Mo2PtSe6 (C2/m)

Mo2PtSe6 was derived from Sn2PtSe6 (C2/m; itself made from SnSe2 by substitution) by replacing Sn by Mo.

Method
VASP relaxed the cell in r2SCAN+rVV10, with PBE PAW potentials (Se, Mo_sv, Pt), a 450 eV cutoff, Gaussian smearing of 0.1 eV. A copy was also relaxed with rev-vdW-DF2 (VASP).

Computing times, on virtual CPUs of a shared Intel Xeon server
Method | k-points | One run
r2SCAN+rVV10 (VASP) | 8×8×4 | 4.1 min on 4 CPUs
rev-vdW-DF2 (VASP) | 8×8×4 | 2.8 min on 2 CPUs
mBEEF (VASP) | 8×8×4 | 4.2 min on 2 CPUs
One run is the wall time to compute the 9-atom cell from scratch, at fixed geometry with those k-points, plus any analysis of its bands, orbitals and charges, which differs between methods.

The cell's proportions changed by 22% as it relaxed.

Structure
data_Mo2PtSe6
_symmetry_space_group_name_H-M 'C2/m'
_symmetry_Int_Tables_number 12
_cell_length_a 14.272
_cell_length_b 3.411
_cell_length_c 8.597
_cell_angle_alpha 90
_cell_angle_beta 109.45
_cell_angle_gamma 90
loop_
_atom_site_label
_atom_site_fract_x
_atom_site_fract_y
_atom_site_fract_z
Se1 0.1307 0 0.0516
Se2 0.5081 0 0.2935
Se3 0.1832 0 0.6501
Mo1 0.3158 0 0.1173
Pt1 0 0 0.5

Pt has 6 Se at 2.49 to 2.50 Å.

Properties
Formation energy (eV/atom): r2SCAN+rVV10 gives −0.545, rev-vdW-DF2 gives −0.471
Volume per atom (Å³): r2SCAN+rVV10 gives 21.92, rev-vdW-DF2 gives 21.60

It has no band gap in r2SCAN+rVV10.